Computed properties of LaTiCoAu (Amm2)

LaTiCoAu was built from LaZrCoAu (Amm2; itself made from ZrNi by substitution) by replacing Zr by Hf, then replacing Hf by Ti.

We optimised the atoms and lattice with plane-wave PBEsol in VASP, keeping the symmetry. We then ran LAK (VASP) on the result.

Computing times, on virtual CPUs of a shared server
Method | k-points | One run
PBEsol (VASP) | 9×11×11 | 3.5 min on 2 CPUs
LAK (VASP) | 9×11×11 | 10 min on 4 CPUs
One run is the wall time to compute the 4-atom cell from scratch, at fixed geometry with those k-points, plus any analysis of its bands, orbitals and charges, which differs between methods.

A machine-learned potential finds that this structure, once disturbed, distorts and gains at least 85 meV per atom. The density of states is a broadened average over interpolated bands, and can be 20% or more from the value at the Fermi level itself. The properties listed below are for a state with no moment on Co. The Fermi velocity is from interpolated bands, which at times puts it 10 to 20% too low.

Property | PBEsol | LAK
Formation energy (eV/atom) | −0.164 | n/a
Volume per atom (Å³) | 19.14 | n/a
Density of states at E_F (states/eV per atom) | 1.01 | 0.89
Mean Fermi velocity (10⁵ m/s) | 2.4 | 2.7

It has no band gap in PBEsol, and the states at the Fermi level are mainly Ti d and Co d. The machine-learned potential MACE-MPA-0 has no result, as it relaxes the crystal to another structure.

{"space_group": "Amm2 (No. 38)", "abc_angstrom": [4.475, 3.538, 9.672], "angles": [90, 90, 90], "sites": [["Co", "2a", 0, 0, 0.9037], ["Ti", "2b", 0.5, 0, 0.3619], ["La", "2a", 0, 0, 0.6664], ["Au", "2b", 0.5, 0, 0.068]]}